Relaxed structures: Sc6GeSe2S3

One point defect at a time was put into Sc6GeSe2S3: Se vacancy; Sc interstitial. The perfect cell has 36 atoms. Its lattice was held, and the atoms relaxed.

Sc6GeSe2S3 (C2/m), relaxed in PBEsol:
{"group": "C2/m", "cell": {"a": 6.461, "b": 11.184, "c": 6.487, "beta": 109.38}, "sites": [["Ge", "2a", 0, 0, 0], ["S", "2d", 0, 0.5, 0.5], ["S", "4h", 0, 0.1695, 0.5], ["Sc", "4i", 0.2345, 0, 0.7346], ["Sc", "8j", 0.2499, 0.338, 0.7345], ["Se", "4g", 0, 0.3338, 0]]}

A neutral Se vacancy in Sc6GeSe2S3 (C2/m), 36-atom cell, relaxed in r2SCAN:
35
Lattice="1.0912 -5.6723 6.1794 1.0912 5.6723 6.1794 -8.7335 0 6.1797" pbc="T T T"
Sc -2.104 0.012 1.599
Sc -0.079 0.012 4.581
Sc -3.249 1.816 4.56
Se 1.092 -1.887 6.188
Ge -8.687 -0.027 6.191
Ge -2.23 -0.027 6.168
Se -5.459 1.883 6.18
Sc -4.383 -3.826 7.809
Sc -7.67 -1.854 7.833
Sc -1.156 -1.82 7.792
Sc -4.321 0.009 7.813
Sc -7.668 1.816 7.799
Sc -1.142 1.807 7.779
S -6.534 -3.761 9.284
S -0.001 -3.739 9.269
S -3.276 -1.92 9.267
S -6.552 0.01 9.287
S -0.001 -0.003 9.269
S -3.292 1.912 9.254
S -0.001 3.742 9.269
S -6.55 3.752 9.271
Sc -5.41 -1.823 10.73
Sc 1.155 -1.82 10.747
Sc -2.285 0.007 10.742
Sc -5.443 1.846 10.73
Sc -2.156 3.819 10.705
Sc 1.141 1.807 10.759
Se -1.093 -1.887 12.35
Se -1.099 1.893 12.346
Ge -4.367 0.039 12.359
Se -7.636 1.893 12.372
Sc -3.325 -1.823 13.987
Sc -6.45 0.007 13.976
S -2.182 0.01 15.431
Sc -4.414 0.009 16.905

A neutral Se vacancy in Sc6GeSe2S3 (C2/m), 36-atom cell, relaxed in PBEsol:
35
Lattice="1.0771 -5.592 6.119 1.0771 5.592 6.119 -8.6142 0 6.1182" pbc="T T T"
Sc -2.095 0.017 1.599
Sc -0.058 0.017 4.52
Se 1.079 -1.859 6.127
Ge -8.572 -0.024 6.13
Ge -2.196 -0.024 6.107
Se -5.384 1.854 6.118
Sc -4.309 -3.772 7.748
Sc -1.128 -1.81 7.731
Sc -7.556 1.81 7.739
Sc -1.113 1.797 7.718
Sc -4.347 3.774 7.745
Sc -7.569 -1.84 7.773
Sc -4.268 0.019 7.751
S -6.444 -3.712 9.191
S 0 -3.689 9.178
S -3.232 -1.887 9.172
S -6.462 0.006 9.193
S 0 -0.003 9.178
S -3.247 1.88 9.165
S -6.458 3.705 9.184
S 0 3.696 9.178
Sc -2.134 -3.782 10.617
Sc -5.343 -1.818 10.611
Sc 1.129 -1.81 10.626
Sc -2.232 0.005 10.62
Sc -5.382 1.82 10.608
Sc 1.114 1.797 10.639
Sc -2.121 3.752 10.582
Se -1.078 -1.859 12.23
Ge -4.307 0.035 12.237
Se -1.084 1.868 12.224
Se -7.529 1.868 12.251
Sc -6.381 0.005 13.855
S -2.151 0.006 15.282
Sc -4.346 0.019 16.724

A neutral Sc interstitial in Sc6GeSe2S3 (C2/m), 36-atom cell, relaxed in r2SCAN:
37
Lattice="1.0912 -5.6723 6.1794 1.0912 5.6723 6.1794 -8.7335 0 6.1797" pbc="T T T"
Sc -2.054 0.025 1.518
S -4.236 0.025 3.082
Sc -0.106 0.025 4.324
Sc -3.175 -1.804 4.515
Sc -6.136 0.025 4.84
Se 0.969 -2.14 5.919
Se 0.969 2.191 5.919
Ge -2.103 0.025 6.124
Se -5.359 -1.976 6.244
Sc -7.712 -1.713 7.67
Sc -7.712 1.764 7.67
Sc -1.212 -1.877 7.757
Sc -4.231 0.025 7.784
Sc -1.212 1.928 7.757
Sc -4.34 -3.823 7.899
Sc -4.34 3.874 7.899
S -0.024 -3.733 9.118
S -0.088 0.025 9.114
S -0.024 3.784 9.118
S -6.52 0.025 9.19
S -6.476 -3.343 9.329
S -3.265 -1.895 9.29
S -3.265 1.945 9.29
S -6.476 3.394 9.329
Sc 0.878 -1.812 10.567
Sc 0.878 1.862 10.567
Sc -2.084 -3.818 10.694
Sc -2.324 0.025 10.702
Sc -5.333 -1.676 10.786
Sc -5.333 1.727 10.786
Se -1.159 -1.81 12.315
Se -1.159 1.861 12.315
Se -4.268 -3.646 12.423
Ge -4.605 0.025 12.664
Sc -7.401 0.025 13.162
Sc -5.866 0.025 15.234
Ge -6.484 0.025 18.206

A neutral Sc interstitial in Sc6GeSe2S3 (C2/m), 36-atom cell, relaxed in PBEsol:
37
Lattice="1.0771 -5.592 6.119 1.0771 5.592 6.119 -8.6142 0 6.1182" pbc="T T T"
Sc -2.041 0.025 1.504
S -4.171 0.025 3.044
Sc -0.066 0.025 4.243
Sc -3.134 -1.791 4.46
Sc -6.098 0.025 4.717
Se 0.955 -2.15 5.838
Se 0.955 2.2 5.838
Ge -2.028 0.025 6.055
Se -5.276 -1.932 6.176
Sc -7.556 -1.749 7.635
Sc -7.556 1.799 7.635
Sc -1.187 -1.885 7.689
Sc -4.167 0.025 7.707
Sc -1.187 1.935 7.689
Sc -4.275 -3.748 7.842
Sc -4.275 3.798 7.842
S -0.01 -3.69 9.027
S -0.1 0.025 9.004
S -0.01 3.74 9.027
S -6.404 0.025 9.089
S -3.214 -1.86 9.198
S -3.214 1.91 9.198
S -6.341 -3.361 9.325
S -6.341 3.411 9.325
Sc 0.83 -1.776 10.445
Sc 0.83 1.826 10.445
Sc -2.057 -3.751 10.579
Sc -2.28 0.025 10.601
Sc -5.253 -1.657 10.682
Sc -5.253 1.707 10.682
Se -1.153 -1.784 12.199
Se -1.153 1.834 12.199
Se -4.199 -3.61 12.295
Ge -4.571 0.025 12.573
Sc -7.371 0.025 12.977
Sc -5.916 0.025 15.021
Ge -6.398 0.025 18.07
